Relaxed structures: WMo3O12

In WMo3O12, every W atom was replaced by Cr, Te or Re. Each began in the structure of WMo3O12, and the atoms and the lattice relaxed within its symmetry.

TeMo3O12 (Pm), relaxed in rVV10:
{"group": "Pm", "cell": {"a": 3.887, "b": 3.762, "c": 14.039, "beta": 90.61}, "sites": [["Mo", "1a", 0.938, 0, 0.1034], ["Mo", "1b", 0.0612, 0.5, 0.8927], ["Mo", "1b", 0.4415, 0.5, 0.3943], ["O", "1a", 0.0191, 0, 0.5801], ["O", "1a", 0.4846, 0, 0.0858], ["O", "1a", 0.5072, 0, 0.4349], ["O", "1a", 0.5255, 0, 0.742], ["O", "1a", 0.9777, 0, 0.2236], ["O", "1a", 0.9961, 0, 0.931], ["O", "1b", 0.003, 0.5, 0.067], ["O", "1b", 0.0251, 0.5, 0.7728], ["O", "1b", 0.4786, 0.5, 0.2744], ["O", "1b", 0.5132, 0.5, 0.5631], ["O", "1b", 0.5147, 0.5, 0.9121], ["O", "1b", 0.9903, 0.5, 0.4091], ["Te", "1a", 0.5242, 0, 0.6137]]}

ReMo3O12 (Pm), relaxed in rVV10:
{"group": "Pm", "cell": {"a": 3.806, "b": 3.766, "c": 14.186, "beta": 90.65}, "sites": [["Mo", "1a", 0.964, 0, 0.1044], ["Mo", "1b", 0.0317, 0.5, 0.8927], ["Mo", "1b", 0.4948, 0.5, 0.3945], ["O", "1a", 0.0002, 0, 0.9292], ["O", "1a", 0.0034, 0, 0.5892], ["O", "1a", 0.4935, 0, 0.0841], ["O", "1a", 0.497, 0, 0.4416], ["O", "1a", 0.5086, 0, 0.7214], ["O", "1a", 0.9889, 0, 0.2236], ["O", "1b", 0.0058, 0.5, 0.0673], ["O", "1b", 0.0109, 0.5, 0.7729], ["O", "1b", 0.4897, 0.5, 0.2761], ["O", "1b", 0.5028, 0.5, 0.574], ["O", "1b", 0.5088, 0.5, 0.9118], ["O", "1b", 0.9959, 0.5, 0.4153], ["Re", "1a", 0.504, 0, 0.602]]}

CrMo3O12 (Pm), held on the lattice of WMo3O12, relaxed in rVV10 (doubtful):
{"group": "Pm", "cell": {"a": 3.907, "b": 3.731, "c": 14.154, "beta": 90.08}, "sites": [["Cr", "1a", 0.5941, 0, 0.5984], ["Mo", "1a", 0.9339, 0, 0.1052], ["Mo", "1b", 0.0697, 0.5, 0.8931], ["Mo", "1b", 0.4219, 0.5, 0.4043], ["O", "1a", 0.0018, 0, 0.5848], ["O", "1a", 0.4837, 0, 0.0874], ["O", "1a", 0.4925, 0, 0.4429], ["O", "1a", 0.5327, 0, 0.7085], ["O", "1a", 0.9694, 0, 0.224], ["O", "1a", 0.9999, 0, 0.9308], ["O", "1b", 0.0037, 0.5, 0.0662], ["O", "1b", 0.0328, 0.5, 0.7739], ["O", "1b", 0.4689, 0.5, 0.285], ["O", "1b", 0.5021, 0.5, 0.5675], ["O", "1b", 0.52, 0.5, 0.91], ["O", "1b", 0.9729, 0.5, 0.4181]]}
